Relaxed structures: Bi3SbTe6

In Bi3SbTe6, one Te atom in 18 (site 1 of 6) was replaced by P or As. All runs used one cell of 30 atoms, in which the atoms and the lattice relaxed.

Bi3SbTe6 (P1), relaxed in PBE+D3(BJ):
30
Lattice="7.5489 -4.3536 0.0152 -2.5028 4.3423 10.1211 -7.5502 -8.7096 0.0002" pbc="T T T"
Bi -5.032 -8.712 1.969
Bi 2.517 -8.712 1.979
Bi 2.518 -4.357 1.974
Bi -1.262 -10.889 2.06
Bi -1.262 -6.534 2.055
Bi -1.261 -2.18 2.05
Te -6.276 -6.534 3.731
Te 1.273 -6.534 3.741
Te 1.274 -2.179 3.735
Te -2.533 -8.71 3.789
Te -2.532 -4.356 3.784
Te 5.017 -4.355 3.794
Te -3.817 -6.542 6.429
Te -7.478 -4.365 6.392
Te 0.071 -4.365 6.402
Te -3.817 -2.188 6.424
Te 3.733 -2.187 6.434
Te 0.071 -0.01 6.397
Bi -1.237 -6.541 8.137
Sb -5.034 -4.365 8.097
Sb 2.515 -4.365 8.107
Bi -1.237 -2.187 8.131
Sb 2.516 -0.01 8.101
Bi -1.236 2.167 8.126
Te -6.246 -6.543 10.08
Te -2.534 -4.366 10.118
Te -6.245 -2.189 10.075
Te 1.304 -2.188 10.085
Te -2.533 -0.011 10.113
Te 5.016 -0.011 10.123

P substituting for Te (site 1 of 6) in Bi3SbTe6 (P1), 1 in 18, relaxed in PBE+D3(BJ):
30
Lattice="7.4098 -4.2854 0.0363 -2.3987 4.3255 10.0218 -7.5097 -8.7441 -0.0384" pbc="T T T"
Te -0.139 -12.99 0.001
Te -0.103 -4.368 0.002
Bi 2.429 -8.666 1.931
Bi 2.441 -4.314 1.962
Bi -1.218 -2.135 2.043
Bi -4.829 -8.691 2.075
Bi -1.391 -10.686 2.186
Bi -1.389 -6.701 2.188
P -2.568 -8.69 3.651
Te -6.205 -6.516 3.736
Te 1.212 -6.519 3.737
Te -2.526 -4.351 3.774
Te 4.912 -4.262 3.833
Te 1.28 -2.136 3.759
Te -3.755 -6.62 6.233
Te -7.45 -4.448 6.22
Te 0.046 -4.363 6.275
Te -3.748 -2.223 6.258
Te 3.72 -2.114 6.307
Te 0.09 0.008 6.304
Sb -4.993 -4.437 7.871
Bi -1.247 -6.559 8.044
Sb 2.489 -4.314 7.955
Bi -1.21 -2.17 8.016
Sb 2.55 0.02 8.034
Bi -1.22 2.15 8.127
Te -6.107 -2.229 9.904
Te -6.153 -6.555 9.951
Te -2.513 -4.361 9.984
Te 1.32 -2.166 9.974

As substituting for Te (site 1 of 6) in Bi3SbTe6 (P1), 1 in 18, relaxed in PBE+D3(BJ):
30
Lattice="7.4227 -4.2943 0.0365 -2.4019 4.3359 10.0172 -7.5229 -8.7624 -0.0404" pbc="T T T"
Bi 2.432 -8.683 1.924
Bi 2.451 -4.318 1.951
Bi -1.225 -2.146 2.03
Bi -4.869 -8.714 2.062
Bi -1.375 -10.741 2.173
Bi -1.369 -6.682 2.181
Te -6.218 -6.537 3.72
Te 1.225 -6.523 3.729
Te 1.273 -2.145 3.746
As -2.572 -8.712 3.765
Te -2.529 -4.351 3.765
Te 4.924 -4.281 3.821
Te -3.761 -6.621 6.242
Te -7.453 -4.444 6.219
Te 0.047 -4.373 6.271
Te -3.758 -2.226 6.261
Te 3.719 -2.127 6.303
Te 0.092 0.004 6.293
Sb -5.001 -4.434 7.883
Bi -1.247 -6.567 8.043
Sb 2.488 -4.328 7.957
Bi -1.211 -2.175 8.007
Sb 2.553 0.021 8.024
Bi -1.217 2.156 8.108
Te -6.163 -6.566 9.936
Te -6.117 -2.234 9.906
Te -2.546 -8.691 9.998
Te -2.52 -4.365 9.981
Te 1.319 -2.171 9.963
Te -2.497 -0.033 10.005
